Relaxed structures: TaN

Films of TaN with (110) faces were cut to different thicknesses. Each has the bulk's composition, and bare surfaces. The in-plane lattice was held at the bulk's, and all atoms relaxed.

TaN (I41md), relaxed in HSE06:
{"group": "I4_1md", "cell": {"a": 2.892, "c": 10.211}, "sites": [["N", "4a", 0, 0, 0.1685], ["Ta", "4a", 0, 0, 0.75]]}

The (110) surface of TaN (I41md), 5.1 Å film, relaxed in HSE06:
10
Lattice="5.4997 -0.0008 0 -1.5204 3.7971 0 0 0 17.0839" pbc="T T F"
N 0.701 0.309 6.514
Ta -0.784 2.037 6.56
Ta 2.055 1.827 7.5
N 3.556 0.315 7.647
N -0.027 2.192 8.542
Ta 3.96 3.789 8.542
N 2.791 2.226 9.437
Ta 2.748 0.096 9.584
Ta -0.681 1.782 10.524
N 0.721 0.26 10.569

The (110) surface of TaN (I41md), 5.1 Å film, relaxed in PBEsol:
10
Lattice="5.4926 -0.0004 0 -1.5182 3.7916 0 0 0 17.0839" pbc="T T F"
N 0.709 0.297 6.525
Ta -0.77 2.017 6.571
Ta 2.041 1.832 7.5
N 3.554 0.316 7.638
N -0.028 2.189 8.542
Ta 3.949 3.781 8.542
N 2.79 2.224 9.446
Ta 2.742 0.083 9.584
Ta -0.684 1.801 10.513
N 0.718 0.274 10.559

The (110) surface of TaN (I41md), 5.1 Å film, relaxed in r2SCAN:
10
Lattice="5.5161 -0.0011 0 -1.5251 3.8089 0 0 0 17.0839" pbc="T T F"
N 0.706 0.309 6.513
Ta -0.784 2.047 6.557
Ta 2.062 1.829 7.493
N 3.567 0.311 7.643
N -0.028 2.198 8.542
Ta 3.967 3.798 8.542
N 2.796 2.237 9.441
Ta 2.754 0.1 9.591
Ta -0.68 1.787 10.526
N 0.725 0.264 10.571

The (110) surface of TaN (I41md), 9.2 Å film, relaxed in HSE06:
18
Lattice="5.4997 -0.0008 0 -1.5204 3.7971 0 0 0 21.1678" pbc="T T F"
N 0.713 0.334 6.53
Ta -0.792 2.048 6.573
Ta 2.055 1.806 7.483
N 3.57 0.321 7.607
Ta 5.48 0.015 8.546
N -0.006 2.213 8.524
N 2.751 2.194 9.537
Ta 1.232 3.793 9.554
N 0.76 0.304 10.584
Ta 4.729 1.893 10.584
N 3.505 0.31 11.631
Ta 1.989 1.903 11.614
N 0.003 2.191 12.643
Ta 3.976 3.771 12.621
N 2.805 2.231 13.561
Ta 2.733 0.111 13.685
N 0.746 0.25 14.638
Ta -0.68 1.768 14.595

The (110) surface of TaN (I41md), 9.2 Å film, relaxed in PBEsol:
18
Lattice="5.4926 -0.0004 0 -1.5182 3.7916 0 0 0 21.1678" pbc="T T F"
N 0.72 0.316 6.548
Ta -0.778 2.027 6.587
Ta 2.04 1.815 7.484
N 3.568 0.326 7.608
N -0.002 2.207 8.532
Ta 5.471 0.011 8.551
N 2.747 2.193 9.542
Ta 1.229 3.788 9.554
N 0.761 0.305 10.584
Ta 4.72 1.89 10.584
N 3.501 0.309 11.625
Ta 1.986 1.898 11.614
N 0.003 2.194 12.636
Ta 3.966 3.768 12.617
N 2.807 2.227 13.56
Ta 2.729 0.094 13.683
N 0.739 0.268 14.619
Ta -0.682 1.788 14.581

The (110) surface of TaN (I41md), 9.2 Å film, relaxed in r2SCAN:
18
Lattice="5.5161 -0.0011 0 -1.5251 3.8089 0 0 0 21.1678" pbc="T T F"
N 0.718 0.333 6.524
Ta -0.793 2.058 6.565
Ta 2.062 1.807 7.469
N 3.581 0.317 7.599
Ta 5.494 0.015 8.541
N -0.006 2.22 8.519
N 2.759 2.202 9.536
Ta 1.235 3.804 9.551
N 0.762 0.305 10.584
Ta 4.741 1.898 10.584
N 3.516 0.311 11.632
Ta 1.994 1.908 11.617
N 0.003 2.198 12.649
Ta 3.986 3.78 12.627
N 2.811 2.242 13.569
Ta 2.74 0.115 13.699
N 0.749 0.255 14.644
Ta -0.678 1.772 14.603

The (110) surface of TaN (I41md), 13.3 Å film, relaxed in HSE06:
26
Lattice="5.4997 -0.0008 0 -1.5204 3.7971 0 0 0 25.2517" pbc="T T F"
N 0.715 0.336 6.528
Ta -0.789 2.05 6.572
Ta 2.057 1.808 7.478
N 3.574 0.321 7.602
Ta 5.483 0.017 8.543
N -0.006 2.215 8.525
N 2.756 2.196 9.533
Ta 1.238 3.791 9.547
N 0.762 0.312 10.588
Ta 4.729 1.903 10.589
N 3.512 0.304 11.603
Ta 1.984 1.891 11.6
N 0.009 2.206 12.626
Ta 3.973 3.794 12.626
N 2.752 2.204 13.649
Ta 2.741 0.001 13.651
N 0.767 0.3 14.664
Ta 4.736 1.887 14.662
N 3.51 0.313 15.719
Ta 1.992 1.908 15.705
N 0.005 2.19 16.727
Ta 3.98 3.772 16.708
N 2.808 2.234 17.649
Ta 2.736 0.111 17.774
N 0.749 0.251 18.724
Ta -0.677 1.77 18.68

The (110) surface of TaN (I41md), 13.3 Å film, relaxed in PBEsol:
26
Lattice="5.4926 -0.0004 0 -1.5182 3.7916 0 0 0 25.2517" pbc="T T F"
N 0.723 0.318 6.55
Ta -0.774 2.029 6.588
Ta 2.042 1.817 7.482
N 3.573 0.326 7.606
N -0.001 2.209 8.535
Ta 5.474 0.012 8.551
N 2.753 2.195 9.541
Ta 1.235 3.787 9.549
N 0.763 0.311 10.594
Ta 4.722 1.899 10.593
N 3.507 0.304 11.604
Ta 1.979 1.889 11.601
N 0.01 2.204 12.626
Ta 3.967 3.788 12.626
N 2.748 2.201 13.648
Ta 1.218 3.791 13.651
N 0.767 0.301 14.658
Ta 4.727 1.885 14.659
N 3.507 0.312 15.711
Ta 1.989 1.903 15.703
N 0.006 2.193 16.716
Ta 3.97 3.769 16.7
N 2.811 2.23 17.646
Ta 2.732 0.094 17.769
N 0.742 0.269 18.702
Ta -0.679 1.789 18.663

The (110) surface of TaN (I41md), 13.3 Å film, relaxed in r2SCAN:
26
Lattice="5.5161 -0.0011 0 -1.5251 3.8089 0 0 0 25.2517" pbc="T T F"
N 0.721 0.335 6.515
Ta -0.789 2.059 6.557
Ta 2.064 1.809 7.458
N 3.586 0.318 7.588
Ta 5.497 0.017 8.532
N -0.005 2.223 8.513
N 2.765 2.203 9.525
Ta 1.241 3.802 9.537
N 0.764 0.313 10.582
Ta 4.742 1.908 10.583
N 3.522 0.304 11.599
Ta 1.989 1.897 11.597
N 0.008 2.213 12.626
Ta 3.984 3.805 12.626
Ta 2.748 0 13.655
N 2.759 2.211 13.652
N 0.769 0.3 14.669
Ta 4.749 1.892 14.668
N 3.521 0.314 15.726
Ta 1.997 1.914 15.715
N 0.005 2.197 16.739
Ta 3.989 3.781 16.72
N 2.814 2.245 17.664
Ta 2.742 0.115 17.794
N 0.753 0.256 18.737
Ta -0.675 1.774 18.695

The (110) surface of TaN (I41md), 17.4 Å film, relaxed in HSE06:
34
Lattice="5.4997 -0.0008 0 -1.5204 3.7971 0 0 0 29.3356" pbc="T T F"
N 0.717 0.337 6.525
Ta -0.787 2.05 6.569
Ta 2.058 1.808 7.475
N 3.575 0.322 7.599
Ta 5.484 0.018 8.54
N -0.004 2.216 8.522
N 2.758 2.197 9.53
Ta 1.24 3.791 9.544
N 0.763 0.312 10.585
Ta 4.731 1.904 10.587
N 3.514 0.305 11.599
Ta 1.985 1.892 11.597
N 0.008 2.209 12.625
Ta 3.975 3.795 12.622
N 2.756 2.205 13.645
Ta 1.225 3.795 13.645
N 0.768 0.307 14.668
Ta 4.734 1.896 14.668
N 3.516 0.307 15.691
Ta 1.986 1.896 15.691
N 0.01 2.204 16.71
Ta 3.975 3.794 16.713
Ta 2.742 0 17.739
N 2.753 2.205 17.737
Ta 4.737 1.888 18.749
N 0.768 0.301 18.751
N 3.512 0.314 19.806
Ta 1.994 1.909 19.792
N 0.006 2.19 20.814
Ta 3.981 3.772 20.795
N 2.81 2.234 21.736
Ta 2.738 0.112 21.861
N 0.751 0.251 22.811
Ta -0.675 1.77 22.767

The (110) surface of TaN (I41md), 17.4 Å film, relaxed in PBEsol:
34
Lattice="5.4926 -0.0004 0 -1.5182 3.7916 0 0 0 29.3356" pbc="T T F"
N 0.724 0.319 6.549
Ta -0.772 2.029 6.588
Ta 2.044 1.818 7.482
N 3.575 0.327 7.606
N 0.001 2.21 8.535
Ta 5.476 0.013 8.551
N 2.755 2.196 9.541
Ta 1.237 3.788 9.549
N 0.764 0.312 10.594
Ta 4.723 1.9 10.593
N 3.51 0.304 11.603
Ta 1.98 1.89 11.6
N 0.009 2.206 12.628
Ta 3.968 3.789 12.625
N 2.753 2.202 13.646
Ta 1.222 3.79 13.646
N 0.767 0.307 14.668
Ta 4.726 1.892 14.668
N 3.512 0.307 15.689
Ta 1.981 1.892 15.689
N 0.01 2.201 16.707
Ta 3.968 3.789 16.71
N 2.75 2.202 17.733
Ta 1.219 3.791 17.736
N 0.768 0.302 18.742
Ta 4.729 1.885 18.743
N 3.509 0.313 19.795
Ta 1.991 1.904 19.787
N 0.007 2.193 20.8
Ta 3.972 3.77 20.784
N 2.813 2.23 21.73
Ta 2.734 0.095 21.854
Ta -0.677 1.79 22.747
N 0.744 0.269 22.786

The (110) surface of TaN (I41md), 17.4 Å film, relaxed in r2SCAN:
34
Lattice="5.5161 -0.0011 0 -1.5251 3.8089 0 0 0 29.3356" pbc="T T F"
N 0.723 0.336 6.505
Ta -0.787 2.06 6.547
Ta 2.066 1.81 7.448
N 3.588 0.319 7.578
Ta 5.498 0.018 8.522
N -0.004 2.224 8.503
N 2.767 2.204 9.515
Ta 1.243 3.803 9.527
N 0.765 0.314 10.573
Ta 4.744 1.909 10.574
N 3.524 0.305 11.589
Ta 1.989 1.898 11.586
N 0.007 2.215 12.619
Ta 3.986 3.806 12.616
N 2.764 2.211 13.642
Ta 1.228 3.807 13.642
N 0.769 0.308 14.668
Ta 4.748 1.901 14.668
N 3.526 0.308 15.694
Ta 1.991 1.901 15.694
N 0.009 2.211 16.717
Ta 3.986 3.805 16.72
Ta 2.749 0 17.749
N 2.761 2.212 17.746
N 0.77 0.301 18.763
Ta 4.751 1.893 18.762
N 3.523 0.315 19.82
Ta 1.999 1.915 19.809
N 0.007 2.197 20.832
Ta 3.991 3.782 20.814
N 2.816 2.246 21.757
Ta 2.744 0.116 21.887
N 0.755 0.256 22.83
Ta -0.673 1.775 22.788
